Relaxed structures: InP

In InP, one P atom in 16 was replaced by S or Ge. All runs used one cell of 32 atoms, in which the atoms and the lattice relaxed.

InP (Fm-3m), relaxed in SG4 (VASP):
{"group": "Fm-3m", "cell": {"a": 5.437}, "sites": [["In", "4a", 0, 0, 0], ["P", "4b", 0, 0, 0.5]]}

S substituting for P in InP (Fm-3m), 1 in 16, relaxed in r2SCAN (our DFT code):
{"group": "Im-3m", "cell": {"a": 10.989}, "sites": [["In", "8c", 0.25, 0.25, 0.25], ["In", "12d", 0, 0.25, 0.5], ["In", "12e", 0, 0, 0.2534], ["P", "6b", 0, 0, 0.5], ["P", "24h", 0, 0.248, 0.248], ["S", "2a", 0, 0, 0]]}

S substituting for P in InP (Fm-3m), 1 in 16, relaxed in PBEsol (our DFT code):
{"group": "Im-3m", "cell": {"a": 10.92}, "sites": [["In", "8c", 0.25, 0.25, 0.25], ["In", "12d", 0, 0.25, 0.5], ["In", "12e", 0, 0, 0.2529], ["P", "6b", 0, 0, 0.5], ["P", "24h", 0, 0.2482, 0.2482], ["S", "2a", 0, 0, 0]]}

S substituting for P in InP (Fm-3m), 1 in 16, relaxed in SG4 (VASP):
{"group": "Im-3m", "cell": {"a": 10.88}, "sites": [["In", "8c", 0.25, 0.25, 0.25], ["In", "12d", 0, 0.25, 0.5], ["In", "12e", 0, 0, 0.2529], ["P", "6b", 0, 0, 0.5], ["P", "24h", 0, 0.2482, 0.2482], ["S", "2a", 0, 0, 0]]}

S substituting for P in InP (Fm-3m), 1 in 16, relaxed in HSE06 (our DFT code):
{"group": "Im-3m", "cell": {"a": 10.958}, "sites": [["In", "8c", 0.25, 0.25, 0.25], ["In", "12d", 0, 0.25, 0.5], ["In", "12e", 0, 0, 0.2535], ["P", "6b", 0, 0, 0.5], ["P", "24h", 0, 0.248, 0.248], ["S", "2a", 0, 0, 0]]}

Ge substituting for P in InP (Fm-3m), 1 in 16, relaxed in r2SCAN (our DFT code):
{"group": "Im-3m", "cell": {"a": 11.019}, "sites": [["Ge", "2a", 0, 0, 0], ["In", "8c", 0.25, 0.25, 0.25], ["In", "12d", 0, 0.25, 0.5], ["In", "12e", 0, 0, 0.2577], ["P", "6b", 0, 0, 0.5], ["P", "24h", 0, 0.2505, 0.2505]]}

Ge substituting for P in InP (Fm-3m), 1 in 16, relaxed in PBEsol (our DFT code):
{"group": "Im-3m", "cell": {"a": 10.95}, "sites": [["Ge", "2a", 0, 0, 0], ["In", "8c", 0.25, 0.25, 0.25], ["In", "12d", 0, 0.25, 0.5], ["In", "12e", 0, 0, 0.2582], ["P", "6b", 0, 0, 0.5], ["P", "24h", 0, 0.2502, 0.2502]]}

Ge substituting for P in InP (Fm-3m), 1 in 16, relaxed in SG4 (VASP):
{"group": "Im-3m", "cell": {"a": 10.907}, "sites": [["Ge", "2a", 0, 0, 0], ["In", "8c", 0.25, 0.25, 0.25], ["In", "12d", 0, 0.25, 0.5], ["In", "12e", 0, 0, 0.258], ["P", "6b", 0, 0, 0.5], ["P", "24h", 0, 0.2501, 0.2501]]}

Ge substituting for P in InP (Fm-3m), 1 in 16, relaxed in HSE06 (our DFT code):
{"group": "Im-3m", "cell": {"a": 10.991}, "sites": [["Ge", "2a", 0, 0, 0], ["In", "8c", 0.25, 0.25, 0.25], ["In", "12d", 0, 0.25, 0.5], ["In", "12e", 0, 0, 0.259], ["P", "6b", 0, 0, 0.5], ["P", "24h", 0, 0.2503, 0.2503]]}
